TiNb3Co4Cu2 (Amm2)

TiNb3Co4Cu2 was built from Ti2Co2Cu (P4/mbm) by replacing 75% of the Ti by Nb in an ordered pattern.

How was it computed?
The geometry is from r2SCAN (500 eV cutoff) under symmetry constraints. Values from the hybrid HSE06, PBEsol and the machine-learned potential PET-OMat-S follow a separate relaxation.

Computing times, on virtual CPUs of a shared AMD EPYC server
Method | k-points | One run
r2SCAN | 5×5×12 | 2.4 min on 1 CPU
PBEsol | 5×5×12 | 92 s on 1 CPU
HSE06 | 5×5×11 | 1.8 min on 8 CPUs
PET-OMat-S | n/a | under 1 s on 1 CPU
One run is the wall time to compute the 10-atom cell from scratch, at fixed geometry with those k-points, plus any analysis of its bands, orbitals and charges, which differs between methods.

The properties listed below are for a state with no moment on Co. HSE06 tends to make a metal's bands too wide and its moments too large, so a GGA is often nearer to measurement. The density of states is a broadened average over interpolated bands, and can be 20% or more from the value at the Fermi level itself.

Where are the atoms?
data_TiNb3Co4Cu2
_symmetry_space_group_name_H-M 'Amm2'
_symmetry_Int_Tables_number 38
_cell_length_a 2.959
_cell_length_b 9.635
_cell_length_c 9.572
_cell_angle_alpha 90
_cell_angle_beta 90
_cell_angle_gamma 90
loop_
_atom_site_label
_atom_site_fract_x
_atom_site_fract_y
_atom_site_fract_z
Nb1 0 0.1722 0.4973
Nb2 0 0 0.8307
Ti1 0 0 0.1721
Co1 0.5 0.1313 0.0027
Co2 0.5 0 0.6315
Co3 0.5 0 0.3663
Cu1 0.5 0.2502 0.2497

What is known of its stability?
At 0 K, r2SCAN finds a vibration that is very soft or unstable.

What does the calculation predict?
Formation energy (eV/atom): r2SCAN gives −0.004, HSE06 gives 0.146, PBEsol gives −0.106, PET-OMat-S gives −0.085
Volume per atom (Å³): r2SCAN gives 13.65, HSE06 gives 13.61, PBEsol gives 13.42, PET-OMat-S gives 14.02
Bulk modulus (GPa): PET-OMat-S gives 175
Density of states within 0.4 eV of E_F (states/eV per atom): r2SCAN gives 0.80, HSE06 gives 0.53, PBEsol gives 0.88

It has no band gap in r2SCAN, and the states at the Fermi level are mainly Co d and Nb d. It has none in HSE06 either.